Computed properties of MgHgTe2 (Cm)

MgHgTe2 was built from MgHgSe2 (Cm) by replacing Se by Te.

The geometry is from HSE06 (our DFT code, 420 eV cutoff) under symmetry constraints. Values from r2SCAN (our DFT code) and the machine-learned potential SevenNet-0 follow a separate relaxation.

Computing times, on virtual CPUs of a shared AMD EPYC server
Method | k-points | One run
HSE06 (our DFT code) | 4×4×2 | 89 s on 2 CPUs
r2SCAN (our DFT code) | 6×6×4 | 2.2 min on 1 CPU
TASK (VASP) | 6×6×4 | not given
r2SCAN+rVV10 (VASP) | 6×6×4 | not given
r2SCANh (VASP) | 3×3×2 | not given
SevenNet-0 | n/a | under 1 s on 1 CPU
One run is the wall time to compute the 8-atom cell from scratch, at fixed geometry with those k-points, plus any analysis of its bands, orbitals and charges, which differs between methods. Semilocal runs correct the energies, forces and stresses of HSE06 (our DFT code) for a coarse k-mesh, and a single run's time leaves them out.

Spin-orbit coupling is left out of the properties listed below, though the crystal holds Hg and Te. The HSE06 k-mesh is coarse, which can put its gap about 0.05 eV off.

data_MgHgTe2
_symmetry_space_group_name_H-M 'Cm'
_symmetry_Int_Tables_number 8
_cell_length_a 15.291
_cell_length_b 4.621
_cell_length_c 7.941
_cell_angle_alpha 90
_cell_angle_beta 100.15
_cell_angle_gamma 90
loop_
_atom_site_label
_atom_site_fract_x
_atom_site_fract_y
_atom_site_fract_z
Mg1 0.0007 0 0.9989
Mg2 0.2517 0 0.7491
Te1 0.066 0 0.6907
Te2 0.3135 0 0.437
Te3 0.5621 0 0.1805
Te4 0.8149 0 0.9293
Hg1 0.5022 0 0.4991
Hg2 0.7512 0 0.2455

At 0 K, HSE06 finds no imaginary vibration at the zone centre, though PBEsol in our DFT code finds a vibration that is very soft or unstable.

Property | HSE06 | r2SCAN | SevenNet-0
Band gap (eV) | 1.43 | 1.07 | n/a
Formation energy (eV/atom) | −0.654 | −0.618 | −0.528
Volume per atom (Å³) | 34.52 | 34.61 | 35.74
Bulk modulus (GPa) | n/a | n/a | 35
Harmonic-mean electron mass (m_e) | n/a | 0.113 | n/a
Harmonic-mean hole mass (m_e) | n/a | 0.26 | n/a

In HSE06 the gap is direct. OptB86b-vdW in the program VASP disagrees on the band gap, giving 0.62 eV. PBEsol in our DFT code disagrees on the band gap, giving 0.66 eV.